Relaxed structures: WN

Biaxial strain was applied to WN in the (001) plane. Positive strain is tensile. The atoms and the rest of the lattice relaxed, so that the only stress is the imposed one.

WN (I4/mmm), relaxed in PBE (VASP):
{"group": "I4/mmm", "cell": {"a": 2.834, "c": 12.25}, "sites": [["N", "4e", 0, 0, 0.3494], ["W", "4e", 0, 0, 0.1021]]}

WN (I4/mmm), -1.2% biaxial strain in the (001) plane, relaxed in PBE (VASP):
{"group": "I4/mmm", "cell": {"a": 2.8, "c": 12.455}, "sites": [["N", "4e", 0, 0, 0.3491], ["W", "4e", 0, 0, 0.1009]]}

WN (I4/mmm), +1.2% biaxial strain in the (001) plane, relaxed in PBE (VASP):
{"group": "I4/mmm", "cell": {"a": 2.868, "c": 12.053}, "sites": [["N", "4e", 0, 0, 0.3496], ["W", "4e", 0, 0, 0.1033]]}

WN (I4/mmm), +2.4% biaxial strain in the (001) plane, relaxed in PBE (VASP):
{"group": "I4/mmm", "cell": {"a": 2.902, "c": 11.846}, "sites": [["N", "4e", 0, 0, 0.3499], ["W", "4e", 0, 0, 0.1045]]}

WN (I4/mmm), +2.4% biaxial strain in the (001) plane, other dimensions held, relaxed in PBE (VASP):
{"group": "I4/mmm", "cell": {"a": 2.902, "c": 12.25}, "sites": [["N", "4e", 0, 0, 0.3546], ["W", "4e", 0, 0, 0.1012]]}
